Computed properties of Cu6PtNi (P4/mmm)

This crystal was modelled from Fe6PtNi (P4/mmm; itself made from PtCu3 by substitution) by replacing Fe by Cu.

Structure relaxed by PBEsol in the program GPAW. Relaxed separately: PBE+rVV10L (VASP).

Computing times, on virtual CPUs of a shared server
Method | k-points | One run
PBEsol (GPAW) | 10×10×6 | 96 s on 8 CPUs
PBE+rVV10L (VASP) | 10×10×6 | not given
One run is the wall time to compute the 8-atom cell from scratch, at fixed geometry with those k-points, plus any analysis of its bands, orbitals and charges, which differs between methods.

The cell's proportions changed by 25% as it relaxed. The density of states is a broadened average over interpolated bands, and can be 20% or more from the value at the Fermi level itself. The properties listed below are for a state with no moment on Ni.

Method | Formation energy (eV/atom) | Volume per atom (Å³) | Density of states at E_F (states/eV per atom)
PBEsol | −0.050 | 11.77 | 0.49
PBE+rVV10L | −0.056 | 12.17 | 0.49

It has no band gap in PBEsol, and the states at the Fermi level are mainly Cu d and Ni d. The machine-learned potential SevenNet-0 has no result, as it relaxes the crystal to another structure. The force field EAM has no result, as it relaxes the crystal to another structure.

data_Cu6PtNi
_symmetry_space_group_name_H-M 'P4/mmm'
_symmetry_Int_Tables_number 123
_cell_length_a 3.625
_cell_length_b 3.625
_cell_length_c 7.162
_cell_angle_alpha 90
_cell_angle_beta 90
_cell_angle_gamma 90
loop_
_atom_site_label
_atom_site_fract_x
_atom_site_fract_y
_atom_site_fract_z
Cu1 0.5 0.5 0
Cu2 0 0.5 0.2607
Cu3 0.5 0.5 0.5
Ni1 0 0 0.5
Pt1 0 0 0